Relaxed structures: Ca4SeTe3

In Ca4SeTe3, every Ca atom was replaced by Zn or Sr. Each began in the structure of Ca4SeTe3, and the atoms and the lattice relaxed within its symmetry.

Ca4SeTe3 (Cmmm), relaxed in PBEsol (VASP):
{"group": "Cmmm", "cell": {"a": 8.772, "b": 12.394, "c": 4.379}, "sites": [["Ca", "4g", 0.239, 0, 0], ["Ca", "4j", 0, 0.244, 0.5], ["Se", "2d", 0, 0, 0.5], ["Te", "2c", 0, 0.5, 0.5], ["Te", "4e", 0.25, 0.25, 0]]}

Ca4SeTe3 (Cmmm), relaxed in vdW-DF-cx (Quantum ESPRESSO):
{"group": "Cmmm", "cell": {"a": 8.791, "b": 12.423, "c": 4.389}, "sites": [["Ca", "4g", 0.2391, 0, 0], ["Ca", "4j", 0, 0.2441, 0.5], ["Se", "2d", 0, 0, 0.5], ["Te", "2c", 0, 0.5, 0.5], ["Te", "4e", 0.25, 0.25, 0]]}

Zn4SeTe3 (Cmmm), unstable to distortion according to a learned potential, relaxed in PBEsol (VASP):
{"group": "Cmmm", "cell": {"a": 7.973, "b": 11.176, "c": 3.879}, "sites": [["Se", "2d", 0, 0, 0.5], ["Te", "2c", 0, 0.5, 0.5], ["Te", "4e", 0.25, 0.25, 0], ["Zn", "4g", 0.2346, 0, 0], ["Zn", "4j", 0, 0.2434, 0.5]]}

Zn4SeTe3 (Cmmm), unstable to distortion according to a learned potential, relaxed in SCAN+rVV10 (VASP):
{"group": "Cmmm", "cell": {"a": 7.993, "b": 11.19, "c": 3.89}, "sites": [["Se", "2d", 0, 0, 0.5], ["Te", "2c", 0, 0.5, 0.5], ["Te", "4e", 0.25, 0.25, 0], ["Zn", "4g", 0.2392, 0, 0], ["Zn", "4j", 0, 0.2435, 0.5]]}

Sr4SeTe3 (Cmmm), relaxed in PBEsol (VASP):
{"group": "Cmmm", "cell": {"a": 9.221, "b": 13.03, "c": 4.604}, "sites": [["Se", "2d", 0, 0, 0.5], ["Sr", "4g", 0.2398, 0, 0], ["Sr", "4j", 0, 0.2445, 0.5], ["Te", "2c", 0, 0.5, 0.5], ["Te", "4e", 0.25, 0.25, 0]]}

Sr4SeTe3 (Cmmm), relaxed in vdW-DF-cx (Quantum ESPRESSO):
{"group": "Cmmm", "cell": {"a": 9.236, "b": 13.053, "c": 4.612}, "sites": [["Se", "2d", 0, 0, 0.5], ["Sr", "4g", 0.2398, 0, 0], ["Sr", "4j", 0, 0.2445, 0.5], ["Te", "2c", 0, 0.5, 0.5], ["Te", "4e", 0.25, 0.25, 0]]}

Sr4SeTe3 (Cmmm), held on the lattice of Ca4SeTe3, relaxed in PBEsol (VASP):
{"group": "Cmmm", "cell": {"a": 8.771, "b": 12.394, "c": 4.38}, "sites": [["Se", "2d", 0, 0, 0.5], ["Sr", "4g", 0.2389, 0, 0], ["Sr", "4j", 0, 0.2442, 0.5], ["Te", "2c", 0, 0.5, 0.5], ["Te", "4e", 0.25, 0.25, 0]]}

Sr4SeTe3 (Cmmm), held on the lattice of Ca4SeTe3, relaxed in SCAN+rVV10 (VASP):
{"group": "Cmmm", "cell": {"a": 8.858, "b": 12.509, "c": 4.424}, "sites": [["Se", "2d", 0, 0, 0.5], ["Sr", "4g", 0.2389, 0, 0], ["Sr", "4j", 0, 0.2442, 0.5], ["Te", "2c", 0, 0.5, 0.5], ["Te", "4e", 0.25, 0.25, 0]]}
